Relaxed structures: Ni3SO6

In Ni3SO6, one O atom in 24 (4-fold site) was replaced by N or Cl. All runs used one cell of 40 atoms, in which the atoms and the lattice relaxed.

N substituting for O (4-fold site) in Ni3SO6 (R3), 1 in 24, spin-polarized, not the ground state, relaxed in PBE:
40
Lattice="-0.0041 -5.7046 -4.4886 -4.9113 2.8415 -4.4793 4.9542 2.871 -4.5083" pbc="T T T"
Ni 0.047 0.011 -13.264
Ni -2.437 -1.415 -11.127
Ni 2.505 -1.438 -11.149
Ni 0.033 2.865 -11.136
Ni 0.014 0.017 -10.365
O -1.059 -1.402 -9.624
O 1.784 -0.223 -9.637
O -0.679 1.659 -9.634
Ni 0.017 -2.84 -8.79
Ni 2.501 1.445 -8.785
Ni -2.473 1.458 -8.776
S -2.444 -1.412 -8.402
S 2.489 -1.405 -8.419
S 0.033 2.861 -8.406
O -1.644 -2.591 -7.586
O 3.286 -2.581 -7.592
O -3.848 -1.52 -7.579
O 1.067 -1.512 -7.601
O -1.805 -0.125 -7.601
O 3.104 -0.135 -7.611
O 0.822 1.691 -7.61
O -1.388 2.76 -7.588
O 0.653 4.138 -7.589
Ni 0.078 -0.011 -6.577
Ni -0.014 -2.867 -5.902
Ni -2.458 1.425 -5.894
Ni 2.436 1.367 -5.762
O -0.685 1.195 -5.158
O -1.081 -4.278 -5.127
O 1.754 -3.074 -5.13
O -0.691 -1.24 -5.133
O -3.542 0.009 -5.12
N 1.375 -0.038 -5.139
O 4.239 1.221 -5.136
O -3.118 3.073 -5.12
O 1.811 3.072 -5.132
S 0.043 0.008 -3.922
O 0.846 -1.193 -3.07
O -1.367 -0.105 -3.112
O 0.63 1.302 -3.08
